Relaxed structures: GaS

In GaS, one Ga atom in 14 was replaced by Sn or Pb. All runs used one cell of 28 atoms, in which the atoms and the lattice relaxed.

Sn substituting for Ga in GaS (R-3m), 1 in 14, spin-polarized, relaxed in PBE+D3(BJ) (GPAW):
{"group": "R3", "cell": {"a": 9.673, "c": 23.187}, "sites": [["Ga", "3a", 0, 0, 0.2253], ["Ga", "9b", 0.0451, 0.2362, 0.0051], ["Ga", "9b", 0.0474, 0.2389, 0.8992], ["Ga", "9b", 0.1398, 0.7081, 0.3381], ["Ga", "9b", 0.1409, 0.7135, 0.2321], ["S", "3a", 0, 0, 0.0509], ["S", "3a", 0, 0, 0.5201], ["S", "9b", 0.0414, 0.2348, 0.7179], ["S", "9b", 0.0494, 0.2461, 0.1833], ["S", "9b", 0.1217, 0.7204, 0.0578], ["S", "9b", 0.1437, 0.7133, 0.5194], ["Sn", "3a", 0, 0, 0.3451]]}

Pb substituting for Ga in GaS (R-3m), 1 in 14, spin-polarized, relaxed in PBE+D3(BJ) (GPAW) (doubtful):
{"group": "R3", "cell": {"a": 9.696, "c": 23.24}, "sites": [["Ga", "3a", 0, 0, 0.4937], ["Ga", "9b", 0.0392, 0.8042, 0.0426], ["Ga", "9b", 0.046, 0.8068, 0.1484], ["Ga", "9b", 0.1426, 0.4279, 0.4813], ["Ga", "9b", 0.1427, 0.4297, 0.3755], ["Pb", "3a", 0, 0, 0.371], ["S", "3a", 0, 0, 0.1935], ["S", "3a", 0, 0, 0.6642], ["S", "9b", 0.047, 0.811, 0.8611], ["S", "9b", 0.0551, 0.7825, 0.3219], ["S", "9b", 0.135, 0.4185, 0.1981], ["S", "9b", 0.1384, 0.4328, 0.6637]]}
